Computed properties of CuAsSeTe (R-3m)

This crystal was built from CuBiSeTe (R-3m) by replacing Bi by As.

The geometry is from r2SCAN+D3(BJ) (VASP, 500 eV cutoff) under symmetry constraints. Single-point runs followed with the hybrid HSE06+D3(BJ) (VASP). Values from rev-vdW-DF2 (VASP) follow a separate relaxation.

Computing times, on virtual CPUs of a shared Intel Xeon server
Method | k-points | One run
r2SCAN+D3(BJ) (VASP) | 6×6×6 | 3.6 min on 4 CPUs
rev-vdW-DF2 (VASP) | 6×6×6 | 3.7 min on 2 CPUs
rSCAN (VASP) | 6×6×6 | 8.5 min on 2 CPUs
mTASK (VASP) | 6×6×6 | 9.9 min on 1 CPU
B3LYP (VASP) | 4×4×4 | 4.9 min on 16 CPUs
HSE06+D3(BJ) (VASP) | 4×4×4 | 5.4 min on 16 CPUs
One run is the wall time to compute the 8-atom cell from scratch, at fixed geometry with those k-points, plus any analysis of its bands, orbitals and charges, which differs between methods.

Spin-orbit coupling is left out of the properties listed below, though the crystal holds Te.

data_CuAsSeTe
_symmetry_space_group_name_H-M 'R-3m'
_symmetry_Int_Tables_number 166
_cell_length_a 3.977
_cell_length_b 3.977
_cell_length_c 39.603
_cell_angle_alpha 90
_cell_angle_beta 90
_cell_angle_gamma 120
loop_
_atom_site_label
_atom_site_fract_x
_atom_site_fract_y
_atom_site_fract_z
Cu1 0 0 0.3165
Se1 0 0 0.2043
Te1 0 0 0.3818
As1 0 0 0.0964

At 0 K, the machine-learned potential PET-OMat-S+D3(BJ) finds no imaginary vibration in a supercell of 32 atoms.

Property | r2SCAN+D3(BJ) | HSE06+D3(BJ) | rev-vdW-DF2
Band gap (eV) | 0.30 | 0.65 | 0.12
Formation energy (eV/atom) | −0.004 | n/a | −0.010
Volume per atom (Å³) | 22.60 | n/a | 23.11
Harmonic-mean electron mass (m_e) | 0.110 | n/a | n/a
Harmonic-mean hole mass (m_e) | 0.36 | n/a | n/a

In r2SCAN+D3(BJ) the gap is indirect; the valence edge is mainly Cu d, Se p and Te p; the conduction edge is mainly As p and Te s. The hybrid B3LYP in the program VASP disagrees on the band gap, giving 1.04 eV.